Relaxed structures: NaLaSe2

One point defect at a time was put into NaLaSe2: Se vacancy; La vacancy. The perfect cell has 52 atoms. Its lattice was held, and the atoms relaxed.

NaLaSe2 (R-3m), relaxed in r2SCAN:
{"group": "R-3m", "cell": {"a": 4.371, "c": 20.737}, "sites": [["La", "3b", 0, 0, 0.5], ["Na", "3a", 0, 0, 0], ["Se", "6c", 0, 0, 0.2466]]}

NaLaSe2 (R-3m), relaxed in r2SCAN+rVV10:
{"group": "R-3m", "cell": {"a": 4.353, "c": 20.502}, "sites": [["La", "3b", 0, 0, 0.5], ["Na", "3a", 0, 0, 0], ["Se", "6c", 0, 0, 0.2474]]}

A neutral Se vacancy in NaLaSe2 (R-3m), 52-atom cell, spin-polarized, relaxed in r2SCAN (doubtful: the run may have ended in a false, metastable or unconverged electronic or spin state):
{"group": "R3", "cell": {"a": 15.759, "c": 20.737}, "sites": [["La", "3a", 0, 0, 0.5], ["La", "9b", 0.0259, 0.5897, 0.1674], ["La", "9b", 0.0514, 0.1791, 0.8346], ["La", "9b", 0.1027, 0.3589, 0.1664], ["La", "9b", 0.1831, 0.1307, 0.1628], ["Na", "3a", 0, 0, 0], ["Na", "9b", 0.0239, 0.5887, 0.666], ["Na", "9b", 0.0541, 0.189, 0.3372], ["Na", "9b", 0.1011, 0.3578, 0.6662], ["Na", "9b", 0.1785, 0.127, 0.6668], ["Se", "3a", 0, 0, 0.7542], ["Se", "9b", 0.0258, 0.59, 0.4192], ["Se", "9b", 0.0288, 0.5907, 0.913], ["Se", "9b", 0.0511, 0.1794, 0.5803], ["Se", "9b", 0.0513, 0.1796, 0.0861], ["Se", "9b", 0.1035, 0.3605, 0.4207], ["Se", "9b", 0.1053, 0.3624, 0.9133], ["Se", "9b", 0.1784, 0.1278, 0.4187], ["Se", "9b", 0.1802, 0.1284, 0.9145]]}

A neutral Se vacancy in NaLaSe2 (R-3m), 52-atom cell, spin-polarized, relaxed in PBEsol (doubtful: the run may have ended in a false, metastable or unconverged electronic or spin state):
{"group": "R3", "cell": {"a": 15.611, "c": 20.465}, "sites": [["La", "3a", 0, 0, 0.5001], ["La", "9b", 0.0254, 0.436, 0.167], ["La", "9b", 0.0528, 0.8684, 0.8373], ["La", "9b", 0.1032, 0.744, 0.1659], ["La", "9b", 0.1788, 0.0512, 0.1653], ["Na", "3a", 0, 0, 0.9999], ["Na", "9b", 0.0245, 0.4343, 0.6671], ["Na", "9b", 0.0516, 0.873, 0.3334], ["Na", "9b", 0.102, 0.7446, 0.6672], ["Na", "9b", 0.1885, 0.054, 0.6633], ["Se", "3a", 0, 0, 0.2456], ["Se", "9b", 0.0273, 0.4368, 0.9123], ["Se", "9b", 0.0287, 0.4385, 0.4203], ["Se", "9b", 0.0507, 0.872, 0.581], ["Se", "9b", 0.0518, 0.8716, 0.0856], ["Se", "9b", 0.1026, 0.743, 0.914], ["Se", "9b", 0.1044, 0.7425, 0.4207], ["Se", "9b", 0.179, 0.0512, 0.9132], ["Se", "9b", 0.1793, 0.0508, 0.42]]}

A neutral Se vacancy in NaLaSe2 (R-3m), 52-atom cell, spin-polarized, relaxed in r2SCAN+rVV10 (doubtful: the run may have ended in a false, metastable or unconverged electronic or spin state):
{"group": "R3", "cell": {"a": 15.694, "c": 20.502}, "sites": [["La", "3a", 0, 0, 0.5], ["La", "9b", 0.0257, 0.436, 0.167], ["La", "9b", 0.0524, 0.8693, 0.8368], ["La", "9b", 0.103, 0.7437, 0.166], ["La", "9b", 0.179, 0.0514, 0.1654], ["Na", "3a", 0, 0, 0], ["Na", "9b", 0.0245, 0.4345, 0.667], ["Na", "9b", 0.0515, 0.8728, 0.3333], ["Na", "9b", 0.102, 0.7445, 0.6672], ["Na", "9b", 0.1888, 0.0541, 0.6633], ["Se", "3a", 0, 0, 0.2467], ["Se", "9b", 0.0273, 0.4368, 0.9135], ["Se", "9b", 0.0288, 0.4384, 0.4192], ["Se", "9b", 0.0507, 0.8723, 0.5823], ["Se", "9b", 0.0519, 0.8716, 0.0846], ["Se", "9b", 0.1024, 0.7434, 0.9148], ["Se", "9b", 0.1046, 0.7427, 0.4194], ["Se", "9b", 0.1794, 0.051, 0.4188], ["Se", "9b", 0.1795, 0.0513, 0.9146]]}

A neutral La vacancy in NaLaSe2 (R-3m), 52-atom cell, spin-polarized, relaxed in r2SCAN:
{"group": "R-3", "cell": {"a": 15.759, "c": 20.737}, "sites": [["La", "18f", 0.0269, 0.5899, 0.666], ["La", "18f", 0.0515, 0.1797, 0.3327], ["Na", "3b", 0, 0, 0.5], ["Na", "18f", 0.0303, 0.5933, 0.1657], ["Na", "18f", 0.0503, 0.1756, 0.8365], ["Se", "6c", 0, 0, 0.2533], ["Se", "18f", 0.0253, 0.5892, 0.9194], ["Se", "18f", 0.0261, 0.5907, 0.4139], ["Se", "18f", 0.0518, 0.1793, 0.5873], ["Se", "18f", 0.0523, 0.1815, 0.0796]]}

A neutral La vacancy in NaLaSe2 (R-3m), 52-atom cell, spin-polarized, relaxed in PBEsol:
{"group": "R-3", "cell": {"a": 15.611, "c": 20.465}, "sites": [["La", "18f", 0.0277, 0.4375, 0.1662], ["La", "18f", 0.0515, 0.8718, 0.8329], ["Na", "3a", 0, 0, 0], ["Na", "18f", 0.0288, 0.4366, 0.6661], ["Na", "18f", 0.0502, 0.8749, 0.3367], ["Se", "6c", 0, 0, 0.2461], ["Se", "18f", 0.0257, 0.4362, 0.42], ["Se", "18f", 0.0262, 0.4357, 0.9135], ["Se", "18f", 0.0515, 0.8723, 0.0876], ["Se", "18f", 0.0527, 0.8695, 0.5802]]}

A neutral La vacancy in NaLaSe2 (R-3m), 52-atom cell, spin-polarized, relaxed in r2SCAN+rVV10:
{"group": "R-3", "cell": {"a": 15.694, "c": 20.502}, "sites": [["La", "18f", 0.0269, 0.4371, 0.166], ["La", "18f", 0.0516, 0.8719, 0.8329], ["Na", "3a", 0, 0, 0], ["Na", "18f", 0.0293, 0.4368, 0.666], ["Na", "18f", 0.0504, 0.8747, 0.3364], ["Se", "6c", 0, 0, 0.2473], ["Se", "18f", 0.0256, 0.4362, 0.4184], ["Se", "18f", 0.0264, 0.4355, 0.9148], ["Se", "18f", 0.0517, 0.8722, 0.5795], ["Se", "18f", 0.0519, 0.8723, 0.0863]]}
